Hf3Ag3Sn2 (P4mm)

Hf3Ag3Sn2 was derived from Zr3Ag3Sn2 (Pm; itself made from Ag3Sn by substitution) by replacing Zr by Hf.

The geometry is from LDA (VASP, 450 eV cutoff) under symmetry constraints. Values from the machine-learned potential PET-OMat-S follow a separate relaxation.

Computing times, on virtual CPUs of a shared server
Method | k-points | One run
LDA (VASP) | 8×8×5 | 3.2 min on 2 CPUs
PET-OMat-S | n/a | under 1 s on 1 CPU
One run is the wall time to compute the 8-atom cell from scratch, at fixed geometry with those k-points, plus any analysis of its bands, orbitals and charges, which differs between methods.

The density of states is a broadened average over interpolated bands, and can be 20% or more from the value at the Fermi level itself.

data_Hf3Ag3Sn2
_symmetry_space_group_name_H-M 'P4mm'
_symmetry_Int_Tables_number 99
_cell_length_a 4.385
_cell_length_b 4.385
_cell_length_c 7.863
_cell_angle_alpha 90
_cell_angle_beta 90
_cell_angle_gamma 90
loop_
_atom_site_label
_atom_site_fract_x
_atom_site_fract_y
_atom_site_fract_z
Hf1 0.5 0.5 0.5151
Hf2 0 0.5 0.2448
Ag1 0 0 0.9958
Ag2 0 0.5 0.7577
Sn1 0.5 0.5 0.9779
Sn2 0 0 0.5062

Property | LDA | PET-OMat-S
Formation energy (eV/atom) | −0.220 | −0.156
Volume per atom (Å³) | 18.90 | 20.48
Bulk modulus (GPa) | n/a | 95
Density of states at E_F (states/eV per atom) | 0.33 | n/a

It has no band gap in LDA.

At 0 K, PET-OMat-S finds no imaginary vibration in a supercell of 32 atoms.